Relaxed structures: ZnAl2O4

In ZnAl2O4, one Al atom in 8 was replaced by Cr, Mo or Ir. All runs used one cell of 28 atoms, in which the atoms and the lattice relaxed.

ZnAl2O4 (Fd-3m), relaxed in r2SCANh:
{"group": "Fd-3m", "origin": 2, "cell": {"a": 8.059}, "sites": [["Al", "16d", 0, 0, 0.5], ["O", "32e", 0.0141, 0.0141, 0.7359], ["Zn", "8a", 0.125, 0.125, 0.125]]}

Cr substituting for Al in ZnAl2O4 (Fd-3m), 1 in 8, spin-polarized, relaxed in HSE06:
{"group": "P2/m", "cell": {"a": 5.75, "b": 5.723, "c": 8.11, "beta": 90.41}, "sites": [["Al", "1a", 0, 0, 0], ["Al", "1f", 0, 0.5, 0.5], ["Al", "1h", 0.5, 0.5, 0.5], ["Al", "4o", 0.2464, 0.2505, 0.2518], ["Cr", "1d", 0.5, 0, 0], ["O", "2m", 0.0257, 0, 0.2362], ["O", "2m", 0.465, 0, 0.2431], ["O", "2n", 0.0265, 0.5, 0.2662], ["O", "2n", 0.4694, 0.5, 0.2645], ["O", "4o", 0.2417, 0.2261, 0.0171], ["O", "4o", 0.2495, 0.2795, 0.4863], ["Zn", "2m", 0.2501, 0, 0.624], ["Zn", "2n", 0.2518, 0.5, 0.8732]]}

Cr substituting for Al in ZnAl2O4 (Fd-3m), 1 in 8, spin-polarized, relaxed in PBEsol:
{"group": "P2/m", "cell": {"a": 5.751, "b": 5.727, "c": 8.115, "beta": 90.35}, "sites": [["Al", "1a", 0, 0, 0], ["Al", "1f", 0, 0.5, 0.5], ["Al", "1h", 0.5, 0.5, 0.5], ["Al", "4o", 0.2471, 0.2504, 0.2514], ["Cr", "1d", 0.5, 0, 0], ["O", "2m", 0.0255, 0, 0.2364], ["O", "2m", 0.4664, 0, 0.2429], ["O", "2n", 0.0259, 0.5, 0.2654], ["O", "2n", 0.4703, 0.5, 0.2641], ["O", "4o", 0.2422, 0.2267, 0.0165], ["O", "4o", 0.2496, 0.2786, 0.4867], ["Zn", "2m", 0.2497, 0, 0.6244], ["Zn", "2n", 0.2522, 0.5, 0.8732]]}

Cr substituting for Al in ZnAl2O4 (Fd-3m), 1 in 8, spin-polarized, relaxed in r2SCAN:
{"group": "P2/m", "cell": {"a": 5.75, "b": 5.721, "c": 8.109, "beta": 90.42}, "sites": [["Al", "1a", 0, 0, 0], ["Al", "1f", 0, 0.5, 0.5], ["Al", "1h", 0.5, 0.5, 0.5], ["Al", "4o", 0.2464, 0.2505, 0.2518], ["Cr", "1d", 0.5, 0, 0], ["O", "2m", 0.0254, 0, 0.2363], ["O", "2m", 0.4652, 0, 0.2438], ["O", "2n", 0.0261, 0.5, 0.266], ["O", "2n", 0.4696, 0.5, 0.2644], ["O", "4o", 0.2411, 0.2269, 0.0171], ["O", "4o", 0.2495, 0.2792, 0.4865], ["Zn", "2m", 0.2498, 0, 0.6241], ["Zn", "2n", 0.2522, 0.5, 0.873]]}

Cr substituting for Al in ZnAl2O4 (Fd-3m), 1 in 8, spin-polarized, relaxed in r2SCAN+rVV10:
{"group": "P2/m", "cell": {"a": 5.738, "b": 5.709, "c": 8.092, "beta": 90.42}, "sites": [["Al", "1a", 0, 0, 0], ["Al", "1f", 0, 0.5, 0.5], ["Al", "1h", 0.5, 0.5, 0.5], ["Al", "4o", 0.2464, 0.2505, 0.2518], ["Cr", "1d", 0.5, 0, 0], ["O", "2m", 0.0252, 0, 0.2364], ["O", "2m", 0.4654, 0, 0.2439], ["O", "2n", 0.0259, 0.5, 0.2659], ["O", "2n", 0.4697, 0.5, 0.2643], ["O", "4o", 0.2411, 0.2272, 0.017], ["O", "4o", 0.2495, 0.279, 0.4866], ["Zn", "2m", 0.2498, 0, 0.6242], ["Zn", "2n", 0.2524, 0.5, 0.8729]]}

Cr substituting for Al in ZnAl2O4 (Fd-3m), 1 in 8, spin-polarized, relaxed in r2SCANh:
{"group": "P2/m", "cell": {"a": 5.736, "b": 5.707, "c": 8.089, "beta": 90.42}, "sites": [["Al", "1a", 0, 0, 0], ["Al", "1f", 0, 0.5, 0.5], ["Al", "1h", 0.5, 0.5, 0.5], ["Al", "4o", 0.2463, 0.2505, 0.2518], ["Cr", "1d", 0.5, 0, 0], ["O", "2m", 0.0254, 0, 0.2364], ["O", "2m", 0.4652, 0, 0.2437], ["O", "2n", 0.0261, 0.5, 0.2661], ["O", "2n", 0.4695, 0.5, 0.2644], ["O", "4o", 0.2413, 0.2268, 0.0171], ["O", "4o", 0.2495, 0.2792, 0.4865], ["Zn", "2m", 0.2499, 0, 0.6241], ["Zn", "2n", 0.2521, 0.5, 0.873]]}

Mo substituting for Al in ZnAl2O4 (Fd-3m), 1 in 8, spin-polarized, relaxed in HSE06:
{"group": "P2/m", "cell": {"a": 5.823, "b": 5.739, "c": 8.159, "beta": 91.26}, "sites": [["Al", "1a", 0, 0, 0], ["Al", "1f", 0, 0.5, 0.5], ["Al", "1h", 0.5, 0.5, 0.5], ["Al", "4o", 0.2395, 0.2515, 0.2555], ["Mo", "1d", 0.5, 0, 0], ["O", "2m", 0.0196, 0, 0.2371], ["O", "2m", 0.4534, 0, 0.2543], ["O", "2n", 0.0225, 0.5, 0.2692], ["O", "2n", 0.466, 0.5, 0.2651], ["O", "4o", 0.2294, 0.2332, 0.0225], ["O", "4o", 0.2485, 0.2812, 0.4876], ["Zn", "2m", 0.2521, 0, 0.6227], ["Zn", "2n", 0.254, 0.5, 0.8718]]}

Mo substituting for Al in ZnAl2O4 (Fd-3m), 1 in 8, spin-polarized, relaxed in PBEsol:
{"group": "P2/m", "cell": {"a": 5.823, "b": 5.741, "c": 8.167, "beta": 91.27}, "sites": [["Al", "1a", 0, 0, 0], ["Al", "1f", 0, 0.5, 0.5], ["Al", "1h", 0.5, 0.5, 0.5], ["Al", "4o", 0.2397, 0.2515, 0.2552], ["Mo", "1d", 0.5, 0, 0], ["O", "2m", 0.0194, 0, 0.2372], ["O", "2m", 0.4544, 0, 0.2541], ["O", "2n", 0.0214, 0.5, 0.2686], ["O", "2n", 0.4666, 0.5, 0.2649], ["O", "4o", 0.2298, 0.2342, 0.022], ["O", "4o", 0.2486, 0.2802, 0.4881], ["Zn", "2m", 0.2517, 0, 0.6236], ["Zn", "2n", 0.2558, 0.5, 0.8716]]}

Mo substituting for Al in ZnAl2O4 (Fd-3m), 1 in 8, spin-polarized, relaxed in r2SCAN:
{"group": "P2/m", "cell": {"a": 5.825, "b": 5.736, "c": 8.159, "beta": 91.35}, "sites": [["Al", "1a", 0, 0, 0], ["Al", "1f", 0, 0.5, 0.5], ["Al", "1h", 0.5, 0.5, 0.5], ["Al", "4o", 0.239, 0.2515, 0.2556], ["Mo", "1d", 0.5, 0, 0], ["O", "2m", 0.0191, 0, 0.2372], ["O", "2m", 0.4529, 0, 0.2553], ["O", "2n", 0.0217, 0.5, 0.2691], ["O", "2n", 0.4658, 0.5, 0.2652], ["O", "4o", 0.2285, 0.2343, 0.0227], ["O", "4o", 0.2485, 0.2808, 0.4879], ["Zn", "2m", 0.2521, 0, 0.6231], ["Zn", "2n", 0.2554, 0.5, 0.8716]]}

Mo substituting for Al in ZnAl2O4 (Fd-3m), 1 in 8, spin-polarized, relaxed in r2SCAN+rVV10:
{"group": "P2/m", "cell": {"a": 5.813, "b": 5.722, "c": 8.142, "beta": 91.38}, "sites": [["Al", "1a", 0, 0, 0], ["Al", "1f", 0, 0.5, 0.5], ["Al", "1h", 0.5, 0.5, 0.5], ["Al", "4o", 0.2388, 0.2516, 0.2556], ["Mo", "1d", 0.5, 0, 0], ["O", "2m", 0.0188, 0, 0.2372], ["O", "2m", 0.4529, 0, 0.2555], ["O", "2n", 0.0213, 0.5, 0.269], ["O", "2n", 0.4658, 0.5, 0.265], ["O", "4o", 0.2284, 0.2347, 0.0226], ["O", "4o", 0.2485, 0.2807, 0.4881], ["Zn", "2m", 0.2521, 0, 0.6233], ["Zn", "2n", 0.256, 0.5, 0.8714]]}

Mo substituting for Al in ZnAl2O4 (Fd-3m), 1 in 8, spin-polarized, relaxed in r2SCANh:
{"group": "P2/m", "cell": {"a": 5.811, "b": 5.723, "c": 8.139, "beta": 91.33}, "sites": [["Al", "1a", 0, 0, 0], ["Al", "1f", 0, 0.5, 0.5], ["Al", "1h", 0.5, 0.5, 0.5], ["Al", "4o", 0.239, 0.2516, 0.2556], ["Mo", "1d", 0.5, 0, 0], ["O", "2m", 0.019, 0, 0.2372], ["O", "2m", 0.453, 0, 0.2553], ["O", "2n", 0.0219, 0.5, 0.2692], ["O", "2n", 0.4659, 0.5, 0.2651], ["O", "4o", 0.2286, 0.2341, 0.0226], ["O", "4o", 0.2485, 0.2809, 0.4879], ["Zn", "2m", 0.2522, 0, 0.6229], ["Zn", "2n", 0.2548, 0.5, 0.8716]]}

Ir substituting for Al in ZnAl2O4 (Fd-3m), 1 in 8, relaxed in HSE06:
{"group": "P2/m", "cell": {"a": 5.794, "b": 5.727, "c": 8.14, "beta": 91.04}, "sites": [["Al", "1a", 0, 0, 0], ["Al", "1f", 0, 0.5, 0.5], ["Al", "1h", 0.5, 0.5, 0.5], ["Al", "4o", 0.2416, 0.2513, 0.2542], ["Ir", "1d", 0.5, 0, 0], ["O", "2m", 0.0213, 0, 0.2369], ["O", "2m", 0.4564, 0, 0.2498], ["O", "2n", 0.0232, 0.5, 0.2679], ["O", "2n", 0.4666, 0.5, 0.2651], ["O", "4o", 0.233, 0.2308, 0.0211], ["O", "4o", 0.2491, 0.2802, 0.4872], ["Zn", "2m", 0.251, 0, 0.6244], ["Zn", "2n", 0.2562, 0.5, 0.8719]]}

Ir substituting for Al in ZnAl2O4 (Fd-3m), 1 in 8, relaxed in PBEsol:
{"group": "P2/m", "cell": {"a": 5.794, "b": 5.733, "c": 8.15, "beta": 91.01}, "sites": [["Al", "1a", 0, 0, 0], ["Al", "1f", 0, 0.5, 0.5], ["Al", "1h", 0.5, 0.5, 0.5], ["Al", "4o", 0.2419, 0.2513, 0.254], ["Ir", "1d", 0.5, 0, 0], ["O", "2m", 0.0209, 0, 0.237], ["O", "2m", 0.4574, 0, 0.2501], ["O", "2n", 0.0223, 0.5, 0.2673], ["O", "2n", 0.4674, 0.5, 0.2649], ["O", "4o", 0.233, 0.232, 0.0207], ["O", "4o", 0.2491, 0.2793, 0.4876], ["Zn", "2m", 0.2506, 0, 0.6249], ["Zn", "2n", 0.2573, 0.5, 0.8717]]}

Ir substituting for Al in ZnAl2O4 (Fd-3m), 1 in 8, relaxed in r2SCAN:
{"group": "P2/m", "cell": {"a": 5.796, "b": 5.725, "c": 8.142, "beta": 91.14}, "sites": [["Al", "1a", 0, 0, 0], ["Al", "1f", 0, 0.5, 0.5], ["Al", "1h", 0.5, 0.5, 0.5], ["Al", "4o", 0.2409, 0.2514, 0.2544], ["Ir", "1d", 0.5, 0, 0], ["O", "2m", 0.0205, 0, 0.237], ["O", "2m", 0.4555, 0, 0.2512], ["O", "2n", 0.0223, 0.5, 0.2678], ["O", "2n", 0.4664, 0.5, 0.2652], ["O", "4o", 0.2316, 0.2321, 0.0214], ["O", "4o", 0.249, 0.2799, 0.4875], ["Zn", "2m", 0.2511, 0, 0.6248], ["Zn", "2n", 0.2576, 0.5, 0.8717]]}

Ir substituting for Al in ZnAl2O4 (Fd-3m), 1 in 8, relaxed in r2SCAN+rVV10:
{"group": "P2/m", "cell": {"a": 5.784, "b": 5.711, "c": 8.125, "beta": 91.17}, "sites": [["Al", "1a", 0, 0, 0], ["Al", "1f", 0, 0.5, 0.5], ["Al", "1h", 0.5, 0.5, 0.5], ["Al", "4o", 0.2407, 0.2514, 0.2544], ["Ir", "1d", 0.5, 0, 0], ["O", "2m", 0.0202, 0, 0.2369], ["O", "2m", 0.4555, 0, 0.2513], ["O", "2n", 0.0218, 0.5, 0.2677], ["O", "2n", 0.4664, 0.5, 0.2651], ["O", "4o", 0.2315, 0.2325, 0.0214], ["O", "4o", 0.249, 0.2797, 0.4876], ["Zn", "2m", 0.2511, 0, 0.625], ["Zn", "2n", 0.2581, 0.5, 0.8716]]}

Ir substituting for Al in ZnAl2O4 (Fd-3m), 1 in 8, relaxed in r2SCANh:
{"group": "P2/m", "cell": {"a": 5.782, "b": 5.71, "c": 8.121, "beta": 91.13}, "sites": [["Al", "1a", 0, 0, 0], ["Al", "1f", 0, 0.5, 0.5], ["Al", "1h", 0.5, 0.5, 0.5], ["Al", "4o", 0.2409, 0.2514, 0.2544], ["Ir", "1d", 0.5, 0, 0], ["O", "2m", 0.0205, 0, 0.237], ["O", "2m", 0.4557, 0, 0.2509], ["O", "2n", 0.0224, 0.5, 0.2678], ["O", "2n", 0.4665, 0.5, 0.2651], ["O", "4o", 0.2319, 0.2318, 0.0213], ["O", "4o", 0.249, 0.28, 0.4874], ["Zn", "2m", 0.2512, 0, 0.6247], ["Zn", "2n", 0.2571, 0.5, 0.8717]]}
